Relaxed structures: K2TaNbO6

One point defect at a time was put into K2TaNbO6: K vacancy; Ta-on-Nb antisite; Ta vacancy. The perfect cell has 40 atoms. Its lattice was held, and the atoms relaxed.

A neutral Ta-on-Nb antisite in K2TaNbO6 (Fm-3m), 40-atom cell, relaxed in r2SCAN (VASP):
{"group": "Pm-3m", "cell": {"a": 7.993}, "sites": [["K", "8g", 0.2503, 0.2503, 0.2503], ["Nb", "3c", 0, 0.5, 0.5], ["O", "6e", 0, 0, 0.25], ["O", "6f", 0.25, 0.5, 0.5], ["O", "12h", 0, 0.25, 0.5], ["Ta", "1a", 0, 0, 0], ["Ta", "1b", 0.5, 0.5, 0.5], ["Ta", "3d", 0, 0, 0.5]]}

A neutral Ta-on-Nb antisite in K2TaNbO6 (Fm-3m), 40-atom cell, relaxed in PBEsol (VASP):
{"group": "Pm-3m", "cell": {"a": 7.976}, "sites": [["K", "8g", 0.2503, 0.2503, 0.2503], ["Nb", "3c", 0, 0.5, 0.5], ["O", "6e", 0, 0, 0.25], ["O", "6f", 0.2498, 0.5, 0.5], ["O", "12h", 0, 0.2502, 0.5], ["Ta", "1a", 0, 0, 0], ["Ta", "1b", 0.5, 0.5, 0.5], ["Ta", "3d", 0, 0, 0.5]]}

A neutral Ta vacancy in K2TaNbO6 (Fm-3m), 40-atom cell, spin-polarized, relaxed in r2SCAN (VASP):
{"group": "Pm-3m", "cell": {"a": 7.993}, "sites": [["K", "8g", 0.2577, 0.2577, 0.2577], ["Nb", "1a", 0, 0, 0], ["Nb", "3c", 0, 0.5, 0.5], ["O", "6e", 0, 0, 0.2499], ["O", "6f", 0.2344, 0.5, 0.5], ["O", "12h", 0, 0.2477, 0.5], ["Ta", "3d", 0, 0, 0.5]]}
